Relaxed structures: Ba2CaWO6

In Ba2CaWO6, every Ca atom was replaced by Mg, Zn or Pb. Each began in the structure of Ba2CaWO6, and the atoms and the lattice relaxed within its symmetry.

Ba2CaWO6 (C2/m), relaxed in PBEsol (VASP):
{"group": "C2/m", "cell": {"a": 10.218, "b": 5.896, "c": 5.949, "beta": 125.35}, "sites": [["Ba", "4i", 0.2495, 0, 0.7469], ["Ca", "2a", 0, 0, 0], ["O", "4i", 0.2285, 0.5, 0.7809], ["O", "8j", 0.0277, 0.2691, 0.3003], ["W", "2d", 0, 0.5, 0.5]]}

Ba2CaWO6 (C2/m), relaxed in HSE06 (VASP):
{"group": "C2/m", "cell": {"a": 10.276, "b": 5.931, "c": 5.967, "beta": 125.34}, "sites": [["Ba", "4i", 0.2496, 0, 0.7477], ["Ca", "2a", 0, 0, 0], ["O", "4i", 0.2269, 0.5, 0.7723], ["O", "8j", 0.0237, 0.2713, 0.2975], ["W", "2d", 0, 0.5, 0.5]]}

Ba2CaWO6 (C2/m), relaxed in optB88-vdW (SIESTA):
{"group": "C2/m", "cell": {"a": 10.341, "b": 5.964, "c": 6.001, "beta": 125.35}, "sites": [["Ba", "4i", 0.2497, 0, 0.7487], ["Ca", "2a", 0, 0, 0], ["O", "4i", 0.2291, 0.5, 0.769], ["O", "8j", 0.0206, 0.2695, 0.2924], ["W", "2d", 0, 0.5, 0.5]]}

Ba2MgWO6 (Fm-3m), relaxed in PBEsol (VASP):
{"group": "Fm-3m", "cell": {"a": 8.072}, "sites": [["Ba", "8c", 0.25, 0.25, 0.25], ["Mg", "4a", 0, 0, 0], ["O", "24e", 0, 0, 0.2604], ["W", "4b", 0, 0, 0.5]]}

Ba2MgWO6 (Fm-3m), relaxed in HSE06 (VASP):
{"group": "Fm-3m", "cell": {"a": 8.1}, "sites": [["Ba", "8c", 0.25, 0.25, 0.25], ["Mg", "4a", 0, 0, 0], ["O", "24e", 0, 0, 0.2622], ["W", "4b", 0, 0, 0.5]]}

Ba2ZnWO6 (Fm-3m), relaxed in PBEsol (VASP):
{"group": "Fm-3m", "cell": {"a": 8.089}, "sites": [["Ba", "8c", 0.25, 0.25, 0.25], ["O", "24e", 0, 0, 0.2614], ["W", "4b", 0, 0, 0.5], ["Zn", "4a", 0, 0, 0]]}

Ba2PbWO6 (C2/m), relaxed in r2SCAN (VASP):
{"group": "C2/m", "cell": {"a": 10.473, "b": 6.05, "c": 6.213, "beta": 124.63}, "sites": [["Ba", "4i", 0.2469, 0, 0.7382], ["O", "4i", 0.2144, 0.5, 0.7983], ["O", "8j", 0.0486, 0.2747, 0.3357], ["Pb", "2a", 0, 0, 0], ["W", "2d", 0, 0.5, 0.5]]}

Ba2PbWO6 (C2/m), relaxed in optB88-vdW (SIESTA):
{"group": "C2/m", "cell": {"a": 10.53, "b": 6.08, "c": 6.264, "beta": 124.52}, "sites": [["Ba", "4i", 0.2467, 0, 0.7378], ["O", "4i", 0.214, 0.5, 0.7995], ["O", "8j", 0.05, 0.2743, 0.3373], ["Pb", "2a", 0, 0, 0], ["W", "2d", 0, 0.5, 0.5]]}

Ba2PbWO6 (C2/m), held on the lattice of Ba2CaWO6, relaxed in PBEsol (VASP):
{"group": "C2/m", "cell": {"a": 10.218, "b": 5.896, "c": 5.949, "beta": 125.35}, "sites": [["Ba", "4i", 0.2493, 0.5, 0.2592], ["O", "4i", 0.2194, 0.5, 0.8121], ["O", "8j", 0.0515, 0.273, 0.334], ["Pb", "2a", 0, 0, 0], ["W", "2d", 0, 0.5, 0.5]]}

Ba2PbWO6 (C2/m), held on the lattice of Ba2CaWO6, relaxed in r2SCAN (VASP):
{"group": "C2/m", "cell": {"a": 10.299, "b": 5.943, "c": 5.977, "beta": 125.36}, "sites": [["Ba", "4i", 0.2495, 0.5, 0.258], ["O", "4i", 0.2192, 0.5, 0.806], ["O", "8j", 0.0475, 0.2743, 0.3299], ["Pb", "2a", 0, 0, 0], ["W", "2d", 0, 0.5, 0.5]]}

Ba2PbWO6 (C2/m), held on the lattice of Ba2CaWO6, relaxed in HSE06 (VASP):
{"group": "C2/m", "cell": {"a": 10.276, "b": 5.931, "c": 5.967, "beta": 125.34}, "sites": [["Ba", "4i", 0.2496, 0.5, 0.2589], ["O", "4i", 0.2181, 0.5, 0.8065], ["O", "8j", 0.0483, 0.2749, 0.3315], ["Pb", "2a", 0, 0, 0], ["W", "2d", 0, 0.5, 0.5]]}
